Relaxed structures: FeGe2

In FeGe2, one Ge atom in 16 was replaced by Sc or Ta. All runs used one cell of 24 atoms, in which the atoms and the lattice relaxed.

Sc substituting for Ge in FeGe2 (I4/mcm), 1 in 16, spin-polarized, relaxed in r2SCAN:
{"group": "Imm2", "cell": {"a": 8.534, "b": 9.864, "c": 8.311}, "sites": [["Fe", "8e", 0.237, 0.3692, 0.257], ["Fe", "8e", 0.25, 0.1235, 0.2475], ["Ge", "2a", 0, 0, 0.3062], ["Ge", "2b", 0, 0.5, 0.3552], ["Ge", "2b", 0, 0.5, 0.6587], ["Ge", "4c", 0.1553, 0, 0.989], ["Ge", "4c", 0.1579, 0.5, 0.0075], ["Ge", "4d", 0, 0.2455, 0.8433], ["Ge", "4d", 0, 0.2545, 0.1509], ["Ge", "8e", 0.1536, 0.2378, 0.5051], ["Sc", "2a", 0, 0, 0.6602]]}

Sc substituting for Ge in FeGe2 (I4/mcm), 1 in 16, spin-polarized, relaxed in PBEsol:
{"group": "Imm2", "cell": {"a": 8.327, "b": 9.804, "c": 8.161}, "sites": [["Fe", "8e", 0.2352, 0.3674, 0.256], ["Fe", "8e", 0.2498, 0.378, 0.7454], ["Ge", "2a", 0, 0, 0.3246], ["Ge", "2b", 0, 0.5, 0.349], ["Ge", "2b", 0, 0.5, 0.6565], ["Ge", "4c", 0.1596, 0, 0.9895], ["Ge", "4c", 0.1596, 0.5, 0.0067], ["Ge", "4d", 0, 0.2475, 0.1522], ["Ge", "4d", 0, 0.2491, 0.8402], ["Ge", "8e", 0.1562, 0.24, 0.5047], ["Sc", "2a", 0, 0, 0.6683]]}

Sc substituting for Ge in FeGe2 (I4/mcm), 1 in 16, spin-polarized, relaxed in r2SCAN+rVV10:
{"group": "Imm2", "cell": {"a": 8.488, "b": 9.821, "c": 8.275}, "sites": [["Fe", "8e", 0.2369, 0.3694, 0.2566], ["Fe", "8e", 0.2499, 0.1235, 0.2476], ["Ge", "2a", 0, 0, 0.3082], ["Ge", "2b", 0, 0.5, 0.3549], ["Ge", "2b", 0, 0.5, 0.6586], ["Ge", "4c", 0.1555, 0, 0.9896], ["Ge", "4c", 0.1577, 0.5, 0.0069], ["Ge", "4d", 0, 0.2459, 0.8431], ["Ge", "4d", 0, 0.2538, 0.1509], ["Ge", "8e", 0.1538, 0.2386, 0.505], ["Sc", "2a", 0, 0, 0.6601]]}

Ta substituting for Ge in FeGe2 (I4/mcm), 1 in 16, spin-polarized, relaxed in r2SCAN:
{"group": "Imm2", "cell": {"a": 8.475, "b": 9.849, "c": 8.296}, "sites": [["Fe", "8e", 0.2388, 0.3708, 0.2532], ["Fe", "8e", 0.2477, 0.1232, 0.2439], ["Ge", "2a", 0, 0, 0.3495], ["Ge", "2b", 0, 0.5, 0.3499], ["Ge", "2b", 0, 0.5, 0.6536], ["Ge", "4c", 0.1542, 0, 0.9905], ["Ge", "4c", 0.1599, 0.5, 0.0017], ["Ge", "4d", 0, 0.2472, 0.1492], ["Ge", "4d", 0, 0.2491, 0.8393], ["Ge", "8e", 0.153, 0.2365, 0.5047], ["Ta", "2a", 0, 0, 0.6785]]}

Ta substituting for Ge in FeGe2 (I4/mcm), 1 in 16, spin-polarized, relaxed in PBEsol:
{"group": "Imm2", "cell": {"a": 8.284, "b": 9.828, "c": 8.124}, "sites": [["Fe", "8e", 0.2399, 0.3682, 0.2539], ["Fe", "8e", 0.2491, 0.1215, 0.2447], ["Ge", "2a", 0, 0, 0.344], ["Ge", "2b", 0, 0.5, 0.3444], ["Ge", "2b", 0, 0.5, 0.6535], ["Ge", "4c", 0.1588, 0, 0.9897], ["Ge", "4c", 0.1615, 0.5, 0.0055], ["Ge", "4d", 0, 0.2456, 0.152], ["Ge", "4d", 0, 0.2509, 0.8386], ["Ge", "8e", 0.1563, 0.2402, 0.5033], ["Ta", "2a", 0, 0, 0.679]]}

Ta substituting for Ge in FeGe2 (I4/mcm), 1 in 16, spin-polarized, relaxed in r2SCAN+rVV10:
{"group": "Imm2", "cell": {"a": 8.428, "b": 9.806, "c": 8.258}, "sites": [["Fe", "8e", 0.2389, 0.3709, 0.2529], ["Fe", "8e", 0.248, 0.1234, 0.2444], ["Ge", "2a", 0, 0, 0.3488], ["Ge", "2b", 0, 0.5, 0.3497], ["Ge", "2b", 0, 0.5, 0.6538], ["Ge", "4c", 0.1547, 0, 0.9911], ["Ge", "4c", 0.1597, 0.5, 0.0012], ["Ge", "4d", 0, 0.2466, 0.1495], ["Ge", "4d", 0, 0.2495, 0.8395], ["Ge", "8e", 0.1533, 0.2377, 0.5045], ["Ta", "2a", 0, 0, 0.6777]]}
